Tetragonal Ir3Cu5 from first principles

This crystal was modelled from Ni3Cu5 (P4mm; itself made from Cu by substitution) by replacing Ni by Ir.

GPAW relaxed the cell in PBEsol, with GPAW's PBE PAW data sets, plane waves to 650 eV, Gaussian smearing of 0.1 eV. A copy was also relaxed with the machine-learned potential SevenNet-l3i5.

Computing times, on virtual CPUs of a shared Intel Xeon server
Method | k-points | One run
PBEsol (GPAW) | 11×11×5 | 1.9 min on 4 CPUs
r2SCAN (VASP) | 11×11×5 | not given
MS-PBEl (VASP) | 11×11×5 | not given
SevenNet-l3i5 | n/a | under 1 s on 1 CPU
One run is the wall time to compute the 8-atom cell from scratch, at fixed geometry with those k-points, plus any analysis of its bands, orbitals and charges, which differs between methods.

The density of states is a broadened average over interpolated bands, and can be 20% or more from the value at the Fermi level itself.

Property | Method and value
Formation energy (eV/atom) | PBEsol gives 0.155, SevenNet-l3i5 gives 0.149
Volume per atom (Å³) | PBEsol gives 12.57, SevenNet-l3i5 gives 13.27
Bulk modulus (GPa) | SevenNet-l3i5 gives 162
Density of states at E_F (states/eV per atom) | PBEsol gives 0.98

It has no band gap in PBEsol, and the states at the Fermi level are mainly Ir d and Cu d.

At 0 K, SevenNet-l3i5 finds no imaginary vibration in a supercell of 32 atoms. In PBEsol it is unstable against its elements.

The crystal is tetragonal (P4mm). Its primitive cell in extended XYZ format, in Å:
8
Lattice="2.6483 0 2.6483 2.6483 0 -2.6483 0 7.1683 0" pbc="T T T"
Ir 1.324 7.14 -1.324
Ir 0 1.813 0
Ir 1.324 7.14 1.324
Cu 0 5.281 0
Cu 1.324 3.627 1.324
Cu 1.324 3.627 -1.324
Cu 2.648 1.893 0
Cu 2.648 5.319 0